MoPd8 (I4/mmm)

The starting structure is a calculated one, made by putting other elements into a structure from the Materials Project or the Crystallography Open Database and relaxing it with the learned potential PET-OMat.

How was it computed?
r2SCAN: meta-GGA DFT (VASP), gave the structure
PBEsol: plane-wave DFT (VASP), relaxed for itself
PET-OMAD-S: machine-learned potential, relaxed for itself

Computing times, on virtual CPUs of a shared Intel Xeon server
Method | k-points | One run
r2SCAN (VASP) | 9×9×9 | 2.5 min on 4 CPUs
PBEsol (VASP) | 9×9×9 | 4 min on 1 CPU
MGGAC (VASP) | 9×9×9 | 4.6 min on 2 CPUs
PET-OMAD-S | n/a | under 1 s on 1 CPU
One run is the wall time to compute the 9-atom cell from scratch, at fixed geometry with those k-points, plus any analysis of its bands, orbitals and charges, which differs between methods.

The density of states is a broadened average over interpolated bands, and can be 20% or more from the value at the Fermi level itself.

Where are the atoms?
The crystal is tetragonal (I4/mmm). Its primitive cell in extended XYZ format, in Å:
9
Lattice="-4.1379 4.1379 1.9611 4.1379 -4.1379 1.9611 4.1379 4.1379 -1.9611" pbc="T T T"
Mo 0 0 0
Pd 2.796 2.796 0
Pd 1.342 1.342 1.961
Pd 1.342 -1.342 1.961
Pd -1.342 1.342 1.961
Pd 2.716 0 0
Pd 5.56 0 0
Pd 0 2.716 0
Pd 0 5.56 0

What does the calculation predict?
Formation energy (eV/atom): r2SCAN gives −0.101, PBEsol gives −0.119, PET-OMAD-S gives −0.120
Volume per atom (Å³): r2SCAN gives 14.92, PBEsol gives 14.52, PET-OMAD-S gives 14.51
Bulk modulus (GPa): PBEsol gives 218, PET-OMAD-S gives 207
Density of states at E_F (states/eV per atom): r2SCAN gives 0.82, PBEsol gives 0.88
Shear modulus (GPa): PBEsol gives 79, PET-OMAD-S gives 72
Debye temperature from elasticity (K): PBEsol gives 350, PET-OMAD-S gives 335
Highest phonon at Γ (cm⁻¹): PBEsol gives 219, PET-OMAD-S gives 217

It has no band gap in r2SCAN, and the states at the Fermi level are mainly Pd d.

What is known of its stability?
At 0 K, PBEsol finds no imaginary vibration at the zone centre.